IrCo2Ni (P-6m2)

This crystal was derived from FeCo2Ni (P-6m2; itself made from Co by substitution) by replacing Fe by Ir.

Method
VASP relaxed the cell in PBEsol, with PBE PAW potentials (Co, Ni, Ir), a 500 eV cutoff, Gaussian smearing of 0.1 eV. A copy was also relaxed with the machine-learned potential PET-OMat-S.

Computing times, on virtual CPUs of a shared server
Method | k-points | One run
PBEsol (VASP) | 16×16×4 | 2.6 min on 1 CPU
r2SCAN (VASP) | 16×16×4 | 9.1 min on 2 CPUs
PET-OMat-S | n/a | under 1 s on 1 CPU
One run is the wall time to compute the 4-atom cell from scratch, at fixed geometry with those k-points, plus any analysis of its bands, orbitals and charges, which differs between methods.

The plasma energy is the unscreened one, from the bands' slopes on the Fermi surface, which was sampled on a fine grid of its own, and not on the k-mesh. It is not the plasmon's energy, which is shifted by transitions between bands. Among metals that have been measured, Drude fits to optical data mostly come within 10% of such values for simple and noble metals. They are up to about 40% lower for transition metals and their compounds, and lower still for strongly correlated ones. The mean over directions is a root mean square. Spin-orbit coupling can matter with Ir: in tests on metals with 5d elements, it lowered the plasma energy by 5% typically and 17% at most. Bulk IrCo2Ni was computed with parallel spins. At its relaxed geometry under PBEsol, the lower of two antiparallel starts ends within 15 meV per magnetic atom, so the true order is left open.

Properties
Method | Formation energy (eV/atom) | Spin moment per atom (μB) | Volume per atom (Å³) | Drude plasma energy (mean over directions), in eV
PBEsol | 0.084 | 1.11 | 11.68 | 5.56
PET-OMat-S | 0.058 | n/a | 12.09 | n/a

It has no band gap in PBEsol, and the states at the Fermi level are mainly Co d, Ir d and Ni d.

Stability
At 0 K, PET-OMat-S finds no imaginary vibration in a supercell of 64 atoms. In PBEsol it is unstable against its elements.

Structure
The crystal is hexagonal (P-6m2). Its primitive cell in extended XYZ format, in Å:
4
Lattice="2.5887 0 0 -1.2944 2.2419 0 0 0 8.048" pbc="T T T"
Ir 0 0 4.024
Co 0 1.495 1.929
Co 0 1.495 6.119
Ni 0 0 0